Cd3ZnSTe3 (Amm2)

The starting structure is that of CdTe (F-43m), with 1/4 of the Te replaced by S and 1/4 of the Cd replaced by Zn in one ordered arrangement.

PBEsol: plane-wave DFT (VASP), gave the structure
HSE06: hybrid DFT (VASP), relaxed for itself
PET-OMat-S+D3(BJ): machine-learned potential, relaxed for itself

Computing times, on virtual CPUs of a shared Intel Xeon server
Method | k-points | One run
PBEsol (VASP) | 5×3×3 | not given
r2SCAN (GPAW) | 5×3×3 | 2.3 min on 2 CPUs
B3PW91 (VASP) | 4×2×2 | not given
HSE06 (VASP) | 4×2×2 | not given
PET-OMat-S+D3(BJ) | n/a | under 1 s on 1 CPU
One run is the wall time to compute the 8-atom cell from scratch, at fixed geometry with those k-points, plus any analysis of its bands, orbitals and charges, which differs between methods. Semilocal runs correct the energies, forces and stresses of B3PW91 (VASP) and HSE06 (VASP) for a coarse k-mesh, and a single run's time leaves them out.

Spin-orbit coupling is left out of the properties listed below, though the crystal holds Te. The formation energy's elemental references include the S8 molecule. The HSE06 k-mesh is coarse, which can put its gap about 0.1 eV off.

The crystal is orthorhombic (Amm2). Its primitive cell in fractional coordinates:
a, b, c = 4.377, 7.626, 7.626 Å; α, β, γ = 71.13°, 90°, 90°
S 0.5 0.1137 0.1137
Zn 0 0.0141 0.0141
Cd 0 0.4972 0.4972
Cd 0.5 0.4702 0.0134
Cd 0.5 0.0134 0.4702
Te 0 0.1175 0.6441
Te 0 0.6441 0.1175
Te 0.5 0.6299 0.6299

Zn has 2 S at 2.51 and 2 Te at 2.67 Å.

Property | PBEsol | HSE06 | PET-OMat-S+D3(BJ)
Band gap (eV) | 0.03 | 0.87 | n/a
Formation energy (eV/atom) | −0.378 | −0.570 | −0.385
Volume per atom (Å³) | 30.11 | 31.11 | 30.49
Bulk modulus (GPa) | 45 | n/a | n/a
Harmonic-mean electron mass (m_e) | n/a | 0.126 | n/a
Harmonic-mean hole mass (m_e) | n/a | 0.24 | n/a

The PBEsol gap is so narrow that the bands may be crossed or inverted. The hybrid B3PW91 in the program VASP disagrees on the band gap, giving 1.19 eV.

At 0 K, PBEsol finds no imaginary vibration at the zone centre, though BEEF-vdW in the program VASP finds a vibration that is very soft or unstable.